Trigonal Sn9Si2C from first principles

Sn9Si2C was modelled from Ge9Si2C (P3m1; itself made from Ge by substitution) by replacing Ge by Sn.

How was it computed?
We optimised the atoms and lattice with plane-wave r2SCAN in VASP, keeping the symmetry. We then ran PBEsol+SOC (VASP) on the result. For comparison we relaxed it with PBEsol (GPAW).

Computing times, on virtual CPUs of a shared AMD EPYC server
Method | k-points | One run
r2SCAN (VASP) | 8×8×2 | not given
r2SCAN (GPAW) | 8×8×2 | 22 min on 8 CPUs
PBEsol (GPAW) | 8×8×2 | 1.8 min on 8 CPUs
PBEsol+SOC (VASP) | 8×8×2 | not given
LAK (VASP) | 8×8×2 | not given
MS-PBEl (VASP) | 8×8×2 | not given
HSE06 (VASP) | 8×8×2 | not given
One run is the wall time to compute the 12-atom cell from scratch, at fixed geometry with those k-points, plus any analysis of its bands, orbitals and charges, which differs between methods. HSE06 (VASP) takes its exact exchange from every second k-point along each axis.

The formation energy's elemental references include diamond-cubic C. The density of states is a broadened average over interpolated bands, and can be 20% or more from the value at the Fermi level itself.

Where are the atoms?
{"space_group": "P3m1 (No. 156)", "abc_angstrom": [4.32, 4.32, 21.675], "angles": [90, 90, 120], "sites": [["C", "1b", 0.3333, 0.6667, 0.6852], ["Si", "1b", 0.3333, 0.6667, 0.1452], ["Si", "1b", 0.3333, 0.6667, 0.4882], ["Sn", "1b", 0.3333, 0.6667, 0.0251], ["Sn", "1a", 0, 0, 0.1842], ["Sn", "1a", 0, 0, 0.3148], ["Sn", "1b", 0.3333, 0.6667, 0.3681], ["Sn", "1a", 0, 0, 0.5274], ["Sn", "1a", 0, 0, 0.6602], ["Sn", "1a", 0, 0, 0.8429], ["Sn", "1b", 0.3333, 0.6667, 0.7869], ["Sn", "1a", 0, 0, 0.9718]]}

What does the calculation predict?
Method | Formation energy (eV/atom) | Volume per atom (Å³) | Density of states within 0.4 eV of E_F (states/eV per atom)
r2SCAN | 0.389 | 29.19 | 0.18
PBEsol | 0.374 | 28.60 | 0.22
PBEsol+SOC | n/a | n/a | 0.22

It has no band gap in r2SCAN. It has none in HSE06 either.

What is known of its stability?
At 0 K, the machine-learned potential MACE-MPA-0 finds no imaginary vibration in a supercell of 48 atoms. In r2SCAN it is unstable against its elements.